Relaxed structures: TiAu4

A uniaxial stress strained TiAu4 along [110]. Positive strain is tensile. The atoms and the rest of the lattice relaxed, so that the only stress is the imposed one.

TiAu4 (I4/m), relaxed in HSE12:
{"group": "I4/m", "cell": {"a": 6.564, "c": 3.911}, "sites": [["Au", "8h", 0.1049, 0.7078, 0.5], ["Ti", "2a", 0, 0, 0]]}

TiAu4 (I4/m), -3% uniaxial strain along [110], relaxed in r2SCAN:
{"group": "C2/m", "cell": {"a": 8.962, "b": 4.073, "c": 6.41, "beta": 133.93}, "sites": [["Au", "4i", 0.1067, 0.5, 0.8135], ["Au", "4i", 0.2049, 0, 0.5993], ["Ti", "2a", 0, 0, 0]]}

TiAu4 (I4/m), -3% uniaxial strain along [110], relaxed in PBEsol:
{"group": "C2/m", "cell": {"a": 8.878, "b": 4.053, "c": 6.336, "beta": 133.93}, "sites": [["Au", "4i", 0.1064, 0.5, 0.812], ["Au", "4i", 0.2045, 0, 0.5992], ["Ti", "2a", 0, 0, 0]]}

TiAu4 (I4/m), -3% uniaxial strain along [110], relaxed in HSE06:
{"group": "C2/m", "cell": {"a": 8.992, "b": 4.051, "c": 6.421, "beta": 134.14}, "sites": [["Au", "4i", 0.1067, 0.5, 0.8137], ["Au", "4i", 0.2054, 0, 0.5998], ["Ti", "2a", 0, 0, 0]]}

TiAu4 (I4/m), -1.5% uniaxial strain along [110], relaxed in r2SCAN:
{"group": "C2/m", "cell": {"a": 9.102, "b": 4.016, "c": 6.484, "beta": 134.52}, "sites": [["Au", "4i", 0.1061, 0.5, 0.8131], ["Au", "4i", 0.2058, 0, 0.6004], ["Ti", "2a", 0, 0, 0]]}

TiAu4 (I4/m), -1.5% uniaxial strain along [110], relaxed in PBEsol:
{"group": "C2/m", "cell": {"a": 9.015, "b": 3.997, "c": 6.413, "beta": 134.53}, "sites": [["Au", "4i", 0.1059, 0.5, 0.8118], ["Au", "4i", 0.2052, 0, 0.5999], ["Ti", "2a", 0, 0, 0]]}

TiAu4 (I4/m), -1.5% uniaxial strain along [110], relaxed in HSE06:
{"group": "C2/m", "cell": {"a": 9.132, "b": 4.001, "c": 6.487, "beta": 134.72}, "sites": [["Au", "4i", 0.106, 0.5, 0.8131], ["Au", "4i", 0.2064, 0, 0.6009], ["Ti", "2a", 0, 0, 0]]}

TiAu4 (I4/m), -1.5% uniaxial strain along [110], relaxed in HSE12:
{"group": "C2/m", "cell": {"a": 9.141, "b": 3.984, "c": 6.493, "beta": 134.73}, "sites": [["Au", "4i", 0.1059, 0.5, 0.8132], ["Au", "4i", 0.2066, 0, 0.6011], ["Ti", "2a", 0, 0, 0]]}

TiAu4 (I4/m), +1.5% uniaxial strain along [110], relaxed in r2SCAN:
{"group": "C2/m", "cell": {"a": 9.234, "b": 3.927, "c": 6.571, "beta": 134.47}, "sites": [["Au", "4i", 0.1046, 0.5, 0.398], ["Au", "4i", 0.208, 0, 0.8134], ["Ti", "2a", 0, 0, 0]]}

TiAu4 (I4/m), +1.5% uniaxial strain along [110], relaxed in PBEsol:
{"group": "C2/m", "cell": {"a": 9.145, "b": 3.903, "c": 6.512, "beta": 134.49}, "sites": [["Au", "4i", 0.1046, 0.5, 0.3988], ["Au", "4i", 0.207, 0, 0.8123], ["Ti", "2a", 0, 0, 0]]}

TiAu4 (I4/m), +1.5% uniaxial strain along [110], relaxed in HSE06:
{"group": "C2/m", "cell": {"a": 9.264, "b": 3.887, "c": 6.589, "beta": 134.43}, "sites": [["Au", "4i", 0.1041, 0.5, 0.3968], ["Au", "4i", 0.2087, 0, 0.8137], ["Ti", "2a", 0, 0, 0]]}

TiAu4 (I4/m), +1.5% uniaxial strain along [110], relaxed in HSE12:
{"group": "C2/m", "cell": {"a": 9.274, "b": 3.869, "c": 6.595, "beta": 134.43}, "sites": [["Au", "4i", 0.1039, 0.5, 0.3963], ["Au", "4i", 0.209, 0, 0.8138], ["Ti", "2a", 0, 0, 0]]}

TiAu4 (I4/m), +3% uniaxial strain along [110], relaxed in r2SCAN:
{"group": "C2/m", "cell": {"a": 9.233, "b": 3.88, "c": 6.6, "beta": 133.86}, "sites": [["Au", "4i", 0.1037, 0.5, 0.3972], ["Au", "4i", 0.209, 0, 0.8143], ["Ti", "2a", 0, 0, 0]]}

TiAu4 (I4/m), +3% uniaxial strain along [110], relaxed in PBEsol:
{"group": "C2/m", "cell": {"a": 9.14, "b": 3.861, "c": 6.544, "beta": 133.92}, "sites": [["Au", "4i", 0.1039, 0.5, 0.3983], ["Au", "4i", 0.2078, 0, 0.8132], ["Ti", "2a", 0, 0, 0]]}

TiAu4 (I4/m), +3% uniaxial strain along [110], relaxed in HSE06:
{"group": "C2/m", "cell": {"a": 9.26, "b": 3.843, "c": 6.616, "beta": 133.81}, "sites": [["Au", "4i", 0.1031, 0.5, 0.3959], ["Au", "4i", 0.2097, 0, 0.8146], ["Ti", "2a", 0, 0, 0]]}

TiAu4 (I4/m), +3% uniaxial strain along [110], relaxed in HSE12:
{"group": "C2/m", "cell": {"a": 9.271, "b": 3.824, "c": 6.624, "beta": 133.82}, "sites": [["Au", "4i", 0.1029, 0.5, 0.3953], ["Au", "4i", 0.21, 0, 0.8146], ["Ti", "2a", 0, 0, 0]]}

TiAu4 (I4/m), +3% uniaxial strain along [110], other dimensions held, relaxed in r2SCAN:
{"group": "C2/m", "cell": {"a": 9.24, "b": 3.971, "c": 6.633, "beta": 134.15}, "sites": [["Au", "4i", 0.1061, 0.5, 0.8154], ["Au", "4i", 0.2069, 0, 0.6023], ["Ti", "2a", 0, 0, 0]]}

TiAu4 (I4/m), +3% uniaxial strain along [110], other dimensions held, relaxed in PBEsol:
{"group": "C2/m", "cell": {"a": 9.153, "b": 3.945, "c": 6.57, "beta": 134.15}, "sites": [["Au", "4i", 0.106, 0.5, 0.814], ["Au", "4i", 0.2059, 0, 0.6013], ["Ti", "2a", 0, 0, 0]]}

TiAu4 (I4/m), +3% uniaxial strain along [110], other dimensions held, relaxed in HSE06:
{"group": "C2/m", "cell": {"a": 9.271, "b": 3.93, "c": 6.655, "beta": 134.15}, "sites": [["Au", "4i", 0.1057, 0.5, 0.8156], ["Au", "4i", 0.2076, 0, 0.6037], ["Ti", "2a", 0, 0, 0]]}

TiAu4 (I4/m), +3% uniaxial strain along [110], other dimensions held, relaxed in HSE12:
{"group": "C2/m", "cell": {"a": 9.28, "b": 3.911, "c": 6.661, "beta": 134.15}, "sites": [["Au", "4i", 0.1055, 0.5, 0.8157], ["Au", "4i", 0.2079, 0, 0.6041], ["Ti", "2a", 0, 0, 0]]}
